Crystal record: In4P3Sb (Amm2)

The starting structure is that of In4P3As (Amm2), with As replaced by Sb.

The geometry is from r2SCAN (VASP, 450 eV cutoff) under symmetry constraints. Values from PBE (Quantum ESPRESSO) and the machine-learned potential PET-MAD-S 1.6+D3(BJ) follow a separate relaxation.

Computing times, on virtual CPUs of a shared server
Method | k-points | One run
r2SCAN (VASP) | 6×4×4 | not given
r2SCAN (GPAW) | 6×4×4 | 6.6 min on 8 CPUs
PBE (Quantum ESPRESSO) | 6×4×4 | not given
PET-MAD-S 1.6+D3(BJ) | n/a | under 1 s on 1 CPU
One run is the wall time to compute the 8-atom cell from scratch, at fixed geometry with those k-points, plus any analysis of its bands, orbitals and charges, which differs between methods.

The formation energy's elemental references include orthorhombic P.

The crystal is orthorhombic (Amm2). Its primitive cell in POSCAR format:
In4P3Sb
1.0
4.2865 0 0
0 4.2975 6.0766
0 -4.2975 6.0766
P In Sb
3 4 1
Direct
0 0.3737 0.8766
0 0.8766 0.3737
0.5 0.8746 0.8746
0 0.9985 0.9985
0.5 0.9809 0.5072
0.5 0.5072 0.9809
0 0.5144 0.5144
0.5 0.3741 0.3741

Property | Method and value
Formation energy (eV/atom) | r2SCAN gives −0.288, PBE gives −0.164, PET-MAD-S 1.6+D3(BJ) gives −0.273
Volume per atom (Å³) | r2SCAN gives 27.98, PBE gives 28.84, PET-MAD-S 1.6+D3(BJ) gives 27.45
Bulk modulus (GPa) | PET-MAD-S 1.6+D3(BJ) gives 60

It has no band gap in r2SCAN.

The measured band gap is 0.834 eV at 10 K (quoted by Talwar et al., 2023; on samples of about this composition whose sites are disordered), while r2SCAN gives 0.00 eV.

At 0 K, PET-MAD-S 1.6+D3(BJ) finds no imaginary vibration in a supercell of 16 atoms.